Tetragonal YIrFeB2 from first principles

YIrFeB2 was modelled from ScIrCoB2 (I-4m2) by replacing Co by Fe, then replacing Sc by Y.

How was it computed?
r2SCAN: meta-GGA DFT (our DFT code), gave the structure
HSE06: hybrid DFT (our DFT code), relaxed for itself
PBEsol: plane-wave DFT (VASP), relaxed for itself
MACE-MPA-0: machine-learned potential, relaxed for itself

Computing times, on virtual CPUs of a shared AMD EPYC server
Method | k-points | One run
r2SCAN (our DFT code) | 10×10×10 | 62 s on 1 CPU
r2SCAN (VASP) | 10×10×10 | not given
PBEsol (VASP) | 10×10×10 | not given
MVS (VASP) | 10×10×10 | not given
r2SCAN+rVV10 (our DFT code) | 10×10×10 | 38 s on 1 CPU
HSE06 (our DFT code) | 8×8×8 | 48 s on 4 CPUs
HISS (our DFT code) | 8×8×8 | 41 s on 4 CPUs
RPA@PBEsol (VASP) | n/a | not given
MACE-MPA-0 | n/a | under 1 s on 1 CPU
PBEsol+DMFT (w2dynamics) | 14×14×14 | not given
One run is the wall time to compute the 5-atom cell from scratch, at fixed geometry with those k-points, plus any analysis of its bands, orbitals and charges, which differs between methods. The RPA's time for a cell covers about twenty starts of its program, on the primitive cell and several k-meshes, which count as one run. DMFT's k-points and times are for primitive cells, which can have fewer atoms, and one run covers its bands and all the iterations of its loop.

The properties listed below are for a state with no moment on Fe. HSE06 tends to make a metal's bands too wide and its moments too large, so a GGA is often nearer to measurement. The density of states is a broadened average over interpolated bands, and can be 20% or more from the value at the Fermi level itself.

What does the calculation predict?
Property | r2SCAN | HSE06 | PBEsol | MACE-MPA-0
Formation energy (eV/atom) | −0.541 | −0.402 | −0.606 | −0.550
Volume per atom (Å³) | 13.32 | 13.37 | 12.86 | 13.41
Bulk modulus (GPa) | n/a | n/a | n/a | 115
Density of states at E_F (states/eV per atom) | 0.36 | 0.18 | 0.50 | n/a
Highest phonon at Γ (cm⁻¹) | n/a | 718 | n/a | 604

It has no band gap in r2SCAN. It has none in HSE06 or HISS either. Dynamical mean-field theory (PBEsol+DMFT in w2dynamics; U = 6.6 eV and J = 0.82 eV on Fe d) describes the paramagnet at 600 K. Such results depend on U and J. The paramagnet is a Fermi liquid. It has a mass enhancement of 1.2 and no large unscreened d moment.

What is known of its stability?
At 0 K, HSE06 finds no imaginary vibration at the zone centre. The RPA's numerical error is about 5 meV per atom in a crystal with a clear gap and 15 in one without (40 in a magnetic metal), or at times three times that, so it doesn't resolve smaller differences. Its formation energies count from magnetic elements whose own energies can be 0.1 to 0.2 eV per atom off. In RPA@PBEsol (VASP), at the r2SCAN geometry and so with some strain energy, this crystal's formation energy from the elements is −0.548 eV/atom.

Where are the atoms?
The crystal is tetragonal, I-4m2 (No. 119), with a = 3.760 Å, c = 9.426 Å. Its sites are B 4e (0, 0, 0.341); Y 2a (0, 0, 0); Fe 2d (1/2, 0, 1/4); Ir 2c (0, 1/2, 1/4).